Relaxed structures: Ba2Cu4GeSb3

One point defect at a time was put into Ba2Cu4GeSb3: Cu vacancy (site 1 of 3); Sb-on-Cu antisite (site 1 of 3); Cu vacancy (site 3 of 3). The perfect cell has 30 atoms. Its lattice was held, and the atoms relaxed.

Ba2Cu4GeSb3 (P-4m2), relaxed in r2SCAN:
{"group": "P-4m2", "cell": {"a": 4.591, "c": 10.759}, "sites": [["Ba", "2g", 0, 0.5, 0.7533], ["Cu", "1a", 0, 0, 0], ["Cu", "1b", 0.5, 0.5, 0], ["Cu", "2g", 0, 0.5, 0.3792], ["Ge", "1c", 0.5, 0.5, 0.5], ["Sb", "1d", 0, 0, 0.5], ["Sb", "2g", 0, 0.5, 0.1281]]}

Ba2Cu4GeSb3 (P-4m2), relaxed in PBEsol:
{"group": "P-4m2", "cell": {"a": 4.539, "c": 10.587}, "sites": [["Ba", "2g", 0, 0.5, 0.7531], ["Cu", "1a", 0, 0, 0], ["Cu", "1b", 0.5, 0.5, 0], ["Cu", "2g", 0, 0.5, 0.3782], ["Ge", "1c", 0.5, 0.5, 0.5], ["Sb", "1d", 0, 0, 0.5], ["Sb", "2g", 0, 0.5, 0.1282]]}

A neutral Cu vacancy (site 1 of 3) in Ba2Cu4GeSb3 (P-4m2), 30-atom cell, relaxed in r2SCAN:
{"group": "C222", "cell": {"a": 6.493, "b": 19.478, "c": 10.759}, "sites": [["Ba", "4k", 0.25, 0.25, 0.7516], ["Ba", "8l", 0.2453, 0.0819, 0.2408], ["Cu", "2b", 0, 0.5, 0], ["Cu", "4g", 0, 0.1666, 0], ["Cu", "4g", 0, 0.3302, 0], ["Cu", "4k", 0.25, 0.25, 0.3798], ["Cu", "8l", 0.2484, 0.4166, 0.6231], ["Ge", "2c", 0, 0.5, 0.5], ["Ge", "4h", 0, 0.1655, 0.5], ["Sb", "2d", 0, 0, 0.5], ["Sb", "4h", 0, 0.3341, 0.5], ["Sb", "4k", 0.25, 0.25, 0.1288], ["Sb", "8l", 0.2435, 0.4142, 0.8756]]}

A neutral Cu vacancy (site 1 of 3) in Ba2Cu4GeSb3 (P-4m2), 30-atom cell, relaxed in PBEsol:
{"group": "C222", "cell": {"a": 6.419, "b": 19.257, "c": 10.587}, "sites": [["Ba", "4k", 0.25, 0.25, 0.7517], ["Ba", "8l", 0.2469, 0.0823, 0.2421], ["Cu", "2b", 0, 0.5, 0], ["Cu", "4g", 0, 0.1671, 0], ["Cu", "4g", 0, 0.3308, 0], ["Cu", "4k", 0.25, 0.25, 0.3792], ["Cu", "8l", 0.249, 0.4167, 0.6245], ["Ge", "2c", 0, 0.5, 0.5], ["Ge", "4h", 0, 0.1656, 0.5], ["Sb", "2d", 0, 0, 0.5], ["Sb", "4h", 0, 0.3342, 0.5], ["Sb", "4k", 0.25, 0.25, 0.1293], ["Sb", "8l", 0.2466, 0.4151, 0.8762]]}

A neutral Sb-on-Cu antisite (site 1 of 3) in Ba2Cu4GeSb3 (P-4m2), 30-atom cell, relaxed in r2SCAN:
{"group": "C222", "cell": {"a": 6.493, "b": 19.478, "c": 10.759}, "sites": [["Ba", "4k", 0.25, 0.25, 0.7423], ["Ba", "8l", 0.2433, 0.0832, 0.2515], ["Cu", "2b", 0, 0.5, 0], ["Cu", "4g", 0, 0.1729, 0], ["Cu", "4g", 0, 0.3198, 0], ["Cu", "4k", 0.25, 0.25, 0.3837], ["Cu", "8l", 0.2492, 0.4173, 0.6196], ["Ge", "2c", 0, 0.5, 0.5], ["Ge", "4h", 0, 0.1657, 0.5], ["Sb", "2a", 0, 0, 0], ["Sb", "2d", 0, 0, 0.5], ["Sb", "4h", 0, 0.3348, 0.5], ["Sb", "4k", 0.25, 0.25, 0.1382], ["Sb", "8l", 0.2223, 0.4066, 0.8676]]}

A neutral Sb-on-Cu antisite (site 1 of 3) in Ba2Cu4GeSb3 (P-4m2), 30-atom cell, relaxed in PBEsol:
{"group": "C222", "cell": {"a": 6.419, "b": 19.257, "c": 10.587}, "sites": [["Ba", "4k", 0.25, 0.25, 0.7417], ["Ba", "8l", 0.2425, 0.0828, 0.2509], ["Cu", "2b", 0, 0.5, 0], ["Cu", "4g", 0, 0.1719, 0], ["Cu", "4g", 0, 0.3191, 0], ["Cu", "4k", 0.25, 0.25, 0.3837], ["Cu", "8l", 0.2496, 0.4174, 0.621], ["Ge", "2c", 0, 0.5, 0.5], ["Ge", "4h", 0, 0.1656, 0.5], ["Sb", "2a", 0, 0, 0], ["Sb", "2d", 0, 0, 0.5], ["Sb", "4h", 0, 0.3351, 0.5], ["Sb", "4k", 0.25, 0.25, 0.1394], ["Sb", "8l", 0.2201, 0.4059, 0.8677]]}

A neutral Cu vacancy (site 3 of 3) in Ba2Cu4GeSb3 (P-4m2), 30-atom cell, relaxed in r2SCAN:
29
Lattice="4.5911 4.5911 0 -9.1821 4.5911 0 0 0 10.759" pbc="T T T"
Cu -2.331 2.301 0.015
Cu -0.01 4.622 0.022
Cu -6.851 6.881 0.015
Cu -4.581 9.152 0.022
Sb -6.877 4.595 1.385
Sb -2.305 4.587 1.385
Sb 2.296 4.591 1.375
Ba 0 2.296 2.638
Ba -4.568 6.893 2.623
Ba -0.023 6.88 2.623
Cu 2.296 4.591 4.047
Cu -6.904 4.611 4.105
Cu -2.278 4.571 4.105
Ge -2.452 2.206 5.336
Ge -6.73 6.976 5.336
Sb -4.591 4.591 5.361
Sb 0.038 4.58 5.4
Sb 4.553 4.602 5.4
Ge -2.296 6.887 5.364
Cu -4.568 6.885 6.678
Cu -0.023 6.889 6.678
Ba -2.267 4.548 8.075
Ba -6.915 4.635 8.075
Ba 2.296 4.591 8.128
Sb -4.615 2.307 9.373
Sb -4.568 6.875 9.373
Sb 0 2.296 9.499
Cu -2.296 6.887 10.749
Cu -4.591 4.591 10.751

A neutral Cu vacancy (site 3 of 3) in Ba2Cu4GeSb3 (P-4m2), 30-atom cell, relaxed in PBEsol:
29
Lattice="4.5388 4.5388 0 -9.0777 4.5388 0 0 0 10.5868" pbc="T T T"
Cu -2.294 2.28 0.006
Cu -0.015 4.558 0.014
Cu -6.784 6.798 0.006
Cu -2.269 6.808 0
Cu -4.523 9.058 0.014
Sb 2.269 4.539 1.349
Sb -6.797 4.54 1.37
Sb -2.281 4.537 1.37
Ba 0 2.269 2.573
Ba -4.523 6.822 2.604
Ba -0.016 6.795 2.604
Cu -2.246 4.519 4.032
Cu 2.269 4.539 3.983
Cu -6.831 4.559 4.032
Sb -0.029 0.077 5.335
Ge -2.364 2.206 5.26
Sb -4.539 4.539 5.276
Sb 0.029 4.462 5.335
Ge -2.269 6.808 5.278
Ge -6.714 6.872 5.26
Cu -4.528 6.827 6.566
Cu -0.011 6.789 6.566
Ba -2.257 4.511 7.948
Ba -6.821 4.567 7.948
Ba 2.269 4.539 7.995
Sb -4.52 6.802 9.221
Sb -0.019 6.815 9.221
Sb 0 2.269 9.294
Cu -4.539 4.539 10.585
